Relaxed structures: Mn4CuAl5

One point defect at a time was put into Mn4CuAl5: Mn vacancy (site 2 of 2); Al-on-Mn antisite (site 2 of 2); Cu vacancy. The perfect cell has 40 atoms. Its lattice was held, and the atoms relaxed.

Mn4CuAl5 (P4/mmm), spin-polarized, relaxed in r2SCAN:
{"group": "P4/mmm", "cell": {"a": 2.747, "c": 17.667}, "sites": [["Al", "1d", 0.5, 0.5, 0.5], ["Al", "2h", 0.5, 0.5, 0.0964], ["Al", "2h", 0.5, 0.5, 0.2983], ["Cu", "1a", 0, 0, 0], ["Mn", "2g", 0, 0, 0.1959], ["Mn", "2g", 0, 0, 0.3989]]}

A neutral Mn vacancy (site 2 of 2) in Mn4CuAl5 (P4/mmm), 40-atom cell, spin-polarized, relaxed in r2SCAN:
{"group": "I4mm", "cell": {"a": 5.493, "c": 35.335}, "sites": [["Al", "8c", 0.2497, 0.2497, 0.3502], ["Al", "8c", 0.2497, 0.2497, 0.0488], ["Al", "8c", 0.2497, 0.2497, 0.7495], ["Al", "8c", 0.2499, 0.2499, 0.6497], ["Al", "8c", 0.25, 0.25, 0.4518], ["Cu", "2a", 0, 0, 0.0006], ["Cu", "2a", 0, 0, 0.5007], ["Cu", "4b", 0, 0.5, 0.4999], ["Mn", "2a", 0, 0, 0.0984], ["Mn", "2a", 0, 0, 0.3], ["Mn", "2a", 0, 0, 0.4013], ["Mn", "2a", 0, 0, 0.5981], ["Mn", "2a", 0, 0, 0.6995], ["Mn", "2a", 0, 0, 0.8003], ["Mn", "2a", 0, 0, 0.9013], ["Mn", "4b", 0, 0.5, 0.0994], ["Mn", "4b", 0, 0.5, 0.1995], ["Mn", "4b", 0, 0.5, 0.2991], ["Mn", "4b", 0, 0.5, 0.4021]]}

A neutral Mn vacancy (site 2 of 2) in Mn4CuAl5 (P4/mmm), 40-atom cell, spin-polarized, relaxed in PBEsol:
{"group": "I4mm", "cell": {"a": 5.502, "c": 33.651}, "sites": [["Al", "8c", 0.2477, 0.2477, 0.1512], ["Al", "8c", 0.2478, 0.2478, 0.2485], ["Al", "8c", 0.2495, 0.2495, 0.8492], ["Al", "8c", 0.2497, 0.2497, 0.5516], ["Al", "8c", 0.2499, 0.2499, 0.4495], ["Cu", "2a", 0, 0, 0.001], ["Cu", "2a", 0, 0, 0.5009], ["Cu", "4b", 0, 0.5, 0.0001], ["Mn", "2a", 0, 0, 0.0997], ["Mn", "2a", 0, 0, 0.3], ["Mn", "2a", 0, 0, 0.3997], ["Mn", "2a", 0, 0, 0.6005], ["Mn", "2a", 0, 0, 0.6997], ["Mn", "2a", 0, 0, 0.7989], ["Mn", "2a", 0, 0, 0.9001], ["Mn", "4b", 0, 0.5, 0.1014], ["Mn", "4b", 0, 0.5, 0.1997], ["Mn", "4b", 0, 0.5, 0.2981], ["Mn", "4b", 0, 0.5, 0.4005]]}

A neutral Al-on-Mn antisite (site 2 of 2) in Mn4CuAl5 (P4/mmm), 40-atom cell, spin-polarized, relaxed in r2SCAN:
{"group": "I4mm", "cell": {"a": 5.493, "c": 35.335}, "sites": [["Al", "2a", 0, 0, 0.1995], ["Al", "8c", 0.2463, 0.2463, 0.7526], ["Al", "8c", 0.2468, 0.2468, 0.6465], ["Al", "8c", 0.2498, 0.2498, 0.8524], ["Al", "8c", 0.2499, 0.2499, 0.4517], ["Al", "8c", 0.25, 0.25, 0.0466], ["Cu", "2a", 0, 0, 0.4996], ["Cu", "2a", 0, 0, 0.9996], ["Cu", "4b", 0, 0.5, 0.4989], ["Mn", "2a", 0, 0, 0.0952], ["Mn", "2a", 0, 0, 0.3033], ["Mn", "2a", 0, 0, 0.4023], ["Mn", "2a", 0, 0, 0.5953], ["Mn", "2a", 0, 0, 0.6994], ["Mn", "2a", 0, 0, 0.8032], ["Mn", "2a", 0, 0, 0.9024], ["Mn", "4b", 0, 0.5, 0.0966], ["Mn", "4b", 0, 0.5, 0.1996], ["Mn", "4b", 0, 0.5, 0.302], ["Mn", "4b", 0, 0.5, 0.4031]]}

A neutral Al-on-Mn antisite (site 2 of 2) in Mn4CuAl5 (P4/mmm), 40-atom cell, spin-polarized, relaxed in PBEsol:
{"group": "I4mm", "cell": {"a": 5.502, "c": 33.651}, "sites": [["Al", "2a", 0, 0, 0.2], ["Al", "8c", 0.2439, 0.2439, 0.7525], ["Al", "8c", 0.244, 0.244, 0.6474], ["Al", "8c", 0.2494, 0.2494, 0.0492], ["Al", "8c", 0.2494, 0.2494, 0.3514], ["Al", "8c", 0.2499, 0.2499, 0.4496], ["Cu", "2a", 0, 0, 0.4999], ["Cu", "2a", 0, 0, 0.9995], ["Cu", "4b", 0, 0.5, 0.4992], ["Mn", "2a", 0, 0, 0.0977], ["Mn", "2a", 0, 0, 0.3017], ["Mn", "2a", 0, 0, 0.4011], ["Mn", "2a", 0, 0, 0.5966], ["Mn", "2a", 0, 0, 0.6998], ["Mn", "2a", 0, 0, 0.803], ["Mn", "2a", 0, 0, 0.901], ["Mn", "4b", 0, 0.5, 0.0981], ["Mn", "4b", 0, 0.5, 0.1997], ["Mn", "4b", 0, 0.5, 0.3016], ["Mn", "4b", 0, 0.5, 0.4013]]}

A neutral Cu vacancy in Mn4CuAl5 (P4/mmm), 40-atom cell, spin-polarized, relaxed in r2SCAN:
{"group": "I4/mmm", "cell": {"a": 5.493, "c": 35.335}, "sites": [["Al", "8f", 0.25, 0.25, 0.25], ["Al", "16m", 0.2461, 0.2461, 0.0458], ["Al", "16m", 0.2498, 0.2498, 0.3525], ["Cu", "2b", 0, 0, 0.5], ["Cu", "4c", 0, 0.5, 0], ["Mn", "4e", 0, 0, 0.0963], ["Mn", "4e", 0, 0, 0.1984], ["Mn", "4e", 0, 0, 0.3015], ["Mn", "4e", 0, 0, 0.4044], ["Mn", "8g", 0, 0.5, 0.0958], ["Mn", "8g", 0, 0.5, 0.1988]]}

A neutral Cu vacancy in Mn4CuAl5 (P4/mmm), 40-atom cell, spin-polarized, relaxed in PBEsol:
{"group": "I4/mmm", "cell": {"a": 5.502, "c": 33.651}, "sites": [["Al", "8f", 0.25, 0.25, 0.25], ["Al", "16m", 0.2462, 0.2462, 0.0483], ["Al", "16m", 0.2493, 0.2493, 0.3515], ["Cu", "2b", 0, 0, 0.5], ["Cu", "4c", 0, 0.5, 0], ["Mn", "4e", 0, 0, 0.0982], ["Mn", "4e", 0, 0, 0.1989], ["Mn", "4e", 0, 0, 0.3009], ["Mn", "4e", 0, 0, 0.4027], ["Mn", "8g", 0, 0.5, 0.0975], ["Mn", "8g", 0, 0.5, 0.1992]]}
